Relaxed structures: Fe3Sn2Ge

In Fe3Sn2Ge, one Ge atom in 6 was replaced by As or In. All runs used one cell of 36 atoms, in which the atoms and the lattice relaxed.

Fe3Sn2Ge (P6/mmm), spin-polarized, not the ground state, relaxed in r2SCAN (VASP):
{"group": "P6/mmm", "cell": {"a": 5.117, "c": 4.576}, "sites": [["Fe", "3f", 0, 0.5, 0], ["Ge", "1a", 0, 0, 0], ["Sn", "2d", "1/3", "2/3", 0.5]]}

Fe3Sn2Ge (P6/mmm), spin-polarized, not the ground state, relaxed in PBEsol (VASP):
{"group": "P6/mmm", "cell": {"a": 5.014, "c": 4.437}, "sites": [["Fe", "3f", 0, 0.5, 0], ["Ge", "1a", 0, 0, 0], ["Sn", "2d", "1/3", "2/3", 0.5]]}

As substituting for Ge in Fe3Sn2Ge (P6/mmm), 1 in 6, spin-polarized, not the ground state, relaxed in r2SCAN (VASP):
{"group": "P6/mmm", "cell": {"a": 8.878, "c": 9.165}, "sites": [["As", "1a", 0, 0, 0], ["Fe", "3f", 0, 0.5, 0], ["Fe", "3g", 0, 0.5, 0.5], ["Fe", "6l", 0.167, 0.3341, 0], ["Fe", "6m", 0.1664, 0.3329, 0.5], ["Ge", "1b", 0, 0, 0.5], ["Ge", "2c", "1/3", "2/3", 0], ["Ge", "2d", "1/3", "2/3", 0.5], ["Sn", "12n", 0, 0.3336, 0.2505]]}

As substituting for Ge in Fe3Sn2Ge (P6/mmm), 1 in 6, spin-polarized, not the ground state, relaxed in PBEsol (VASP):
{"group": "P6/mmm", "cell": {"a": 8.688, "c": 8.884}, "sites": [["As", "1a", 0, 0, 0], ["Fe", "3f", 0, 0.5, 0], ["Fe", "3g", 0, 0.5, 0.5], ["Fe", "6l", 0.1672, 0.3343, 0], ["Fe", "6m", 0.1666, 0.3333, 0.5], ["Ge", "1b", 0, 0, 0.5], ["Ge", "2c", "1/3", "2/3", 0], ["Ge", "2d", "1/3", "2/3", 0.5], ["Sn", "12n", 0, 0.3333, 0.2504]]}

In substituting for Ge in Fe3Sn2Ge (P6/mmm), 1 in 6, spin-polarized, not the ground state, relaxed in r2SCAN (VASP):
{"group": "P6/mmm", "cell": {"a": 8.921, "c": 9.118}, "sites": [["Fe", "3f", 0, 0.5, 0], ["Fe", "3g", 0, 0.5, 0.5], ["Fe", "6l", 0.1716, 0.3432, 0], ["Fe", "6m", 0.1667, 0.3333, 0.5], ["Ge", "1b", 0, 0, 0.5], ["Ge", "2c", "1/3", "2/3", 0], ["Ge", "2d", "1/3", "2/3", 0.5], ["In", "1a", 0, 0, 0], ["Sn", "12n", 0, 0.333, 0.2493]]}

In substituting for Ge in Fe3Sn2Ge (P6/mmm), 1 in 6, spin-polarized, not the ground state, relaxed in PBEsol (VASP):
{"group": "P6/mmm", "cell": {"a": 8.756, "c": 8.809}, "sites": [["Fe", "3f", 0, 0.5, 0], ["Fe", "3g", 0, 0.5, 0.5], ["Fe", "6l", 0.1744, 0.3487, 0], ["Fe", "6m", 0.1665, 0.3329, 0.5], ["Ge", "1b", 0, 0, 0.5], ["Ge", "2c", "1/3", "2/3", 0], ["Ge", "2d", "1/3", "2/3", 0.5], ["In", "1a", 0, 0, 0], ["Sn", "12n", 0, 0.3324, 0.2488]]}
